Relaxed structures: SrMnGa3

In SrMnGa3, every Ga atom was replaced by Al, Zn, In or Sn. Each began in the structure of SrMnGa3, and the atoms and the lattice relaxed within its symmetry.

SrMnGa3 (Pm-3m), spin-polarized, relaxed in PBEsol:
{"group": "Pm-3m", "cell": {"a": 4.641}, "sites": [["Ga", "3c", 0, 0.5, 0.5], ["Mn", "1b", 0.5, 0.5, 0.5], ["Sr", "1a", 0, 0, 0]]}

SrMnGa3 (Pm-3m), spin-polarized, relaxed in PBE0-1/3:
{"group": "Pm-3m", "cell": {"a": 4.827}, "sites": [["Ga", "3c", 0, 0.5, 0.5], ["Mn", "1b", 0.5, 0.5, 0.5], ["Sr", "1a", 0, 0, 0]]}

SrMnGa3 (Pm-3m), spin-polarized, relaxed in HSE06:
{"group": "Pm-3m", "cell": {"a": 4.81}, "sites": [["Ga", "3c", 0, 0.5, 0.5], ["Mn", "1b", 0.5, 0.5, 0.5], ["Sr", "1a", 0, 0, 0]]}

SrMnAl3 (Pm-3m), relaxed in PBEsol:
{"group": "Pm-3m", "cell": {"a": 4.636}, "sites": [["Al", "3c", 0, 0.5, 0.5], ["Mn", "1b", 0.5, 0.5, 0.5], ["Sr", "1a", 0, 0, 0]]}

SrMnAl3 (Pm-3m), relaxed in HSE06:
{"group": "Pm-3m", "cell": {"a": 4.63}, "sites": [["Al", "3c", 0, 0.5, 0.5], ["Mn", "1b", 0.5, 0.5, 0.5], ["Sr", "1a", 0, 0, 0]]}

SrMnZn3 (Pm-3m), spin-polarized, not the ground state, unstable to distortion according to a learned potential, relaxed in PBEsol:
{"group": "Pm-3m", "cell": {"a": 4.729}, "sites": [["Mn", "1b", 0.5, 0.5, 0.5], ["Sr", "1a", 0, 0, 0], ["Zn", "3c", 0, 0.5, 0.5]]}

SrMnZn3 (Pm-3m), spin-polarized, not the ground state, unstable to distortion according to a learned potential, relaxed in HSE06:
{"group": "Pm-3m", "cell": {"a": 4.988}, "sites": [["Mn", "1b", 0.5, 0.5, 0.5], ["Sr", "1a", 0, 0, 0], ["Zn", "3c", 0, 0.5, 0.5]]}

SrMnIn3 (Pm-3m), spin-polarized, relaxed in PBEsol:
{"group": "Pm-3m", "cell": {"a": 5.05}, "sites": [["In", "3c", 0, 0.5, 0.5], ["Mn", "1b", 0.5, 0.5, 0.5], ["Sr", "1a", 0, 0, 0]]}

SrMnIn3 (Pm-3m), spin-polarized, relaxed in PBE0-1/3:
{"group": "Pm-3m", "cell": {"a": 5.233}, "sites": [["In", "3c", 0, 0.5, 0.5], ["Mn", "1b", 0.5, 0.5, 0.5], ["Sr", "1a", 0, 0, 0]]}

SrMnIn3 (Pm-3m), spin-polarized, relaxed in HSE06:
{"group": "Pm-3m", "cell": {"a": 5.225}, "sites": [["In", "3c", 0, 0.5, 0.5], ["Mn", "1b", 0.5, 0.5, 0.5], ["Sr", "1a", 0, 0, 0]]}

SrMnSn3 (Pm-3m), spin-polarized, not the ground state, unstable to distortion according to a learned potential, relaxed in PBEsol:
{"group": "Pm-3m", "cell": {"a": 5.066}, "sites": [["Mn", "1b", 0.5, 0.5, 0.5], ["Sn", "3c", 0, 0.5, 0.5], ["Sr", "1a", 0, 0, 0]]}

SrMnSn3 (Pm-3m), spin-polarized, not the ground state, unstable to distortion according to a learned potential, relaxed in HSE06:
{"group": "Pm-3m", "cell": {"a": 5.256}, "sites": [["Mn", "1b", 0.5, 0.5, 0.5], ["Sn", "3c", 0, 0.5, 0.5], ["Sr", "1a", 0, 0, 0]]}

SrMnSn3 (Pm-3m), held on the lattice of SrMnGa3, spin-polarized, relaxed in r2SCAN:
{"group": "Pm-3m", "cell": {"a": 4.73}, "sites": [["Mn", "1b", 0.5, 0.5, 0.5], ["Sn", "3c", 0, 0.5, 0.5], ["Sr", "1a", 0, 0, 0]]}

SrMnSn3 (Pm-3m), held on the lattice of SrMnGa3, spin-polarized, relaxed in PBEsol:
{"group": "Pm-3m", "cell": {"a": 4.64}, "sites": [["Mn", "1b", 0.5, 0.5, 0.5], ["Sn", "3c", 0, 0.5, 0.5], ["Sr", "1a", 0, 0, 0]]}

SrMnSn3 (Pm-3m), held on the lattice of SrMnGa3, spin-polarized, relaxed in HSE06 (doubtful):
{"group": "Pm-3m", "cell": {"a": 4.813}, "sites": [["Mn", "1b", 0.5, 0.5, 0.5], ["Sn", "3c", 0, 0.5, 0.5], ["Sr", "1a", 0, 0, 0]]}
